Computed properties of Cu2Mn2AsSb (P4mm)

This crystal was derived from Cu2Fe2AsSb (P4mm; itself made from Cu2As by substitution) by replacing Fe by Mn.

How was it computed?
VASP relaxed the cell in PBE, with PBE PAW potentials (Mn_pv, Cu, As, Sb), a 500 eV cutoff, Gaussian smearing of 0.1 eV. A copy was also relaxed with the machine-learned potential PET-OMat-S.

Computing times, on virtual CPUs of a shared server
Method | k-points | One run
PBE (VASP) | 10×10×6 | 4 min on 2 CPUs
PET-OMat-S | n/a | under 1 s on 1 CPU
One run is the wall time to compute the 6-atom cell from scratch, at fixed geometry with those k-points, plus any analysis of its bands, orbitals and charges, which differs between methods.

The density of states is a broadened average over interpolated bands, and can be 20% or more from the value at the Fermi level itself. The formation energy's elemental references include antiferromagnetic fcc Mn. Bulk Cu2Mn2AsSb was computed with parallel spins. At its relaxed geometry under PBE, the lower of two antiparallel starts ends about 15 meV per magnetic atom lower, so the moment, gap and stability given are not the ground state's.

Where are the atoms?
Tetragonal, P4mm (No. 99), with a = 3.853 Å, c = 6.163 Å
Mn 2c (0, 1/2, 0.010)
Cu 1b (1/2, 1/2, 0.290), 1a (0, 0, 0.706)
As 1a (0, 0, 0.275)
Sb 1b (1/2, 1/2, 0.708)

What is known of its stability?
At 0 K, PET-OMat-S finds no imaginary vibration in a supercell of 48 atoms.

What does the calculation predict?
Formation energy (eV/atom): PBE gives −0.031, PET-OMat-S gives −0.044
Spin moment per atom (μB): PBE gives 0.70
Volume per atom (Å³): PBE gives 15.25, PET-OMat-S gives 15.01
Bulk modulus (GPa): PET-OMat-S gives 106
Density of states at E_F (states/eV per atom): PBE gives 0.63

It has no band gap in PBE, and the states at the Fermi level are mainly Mn d.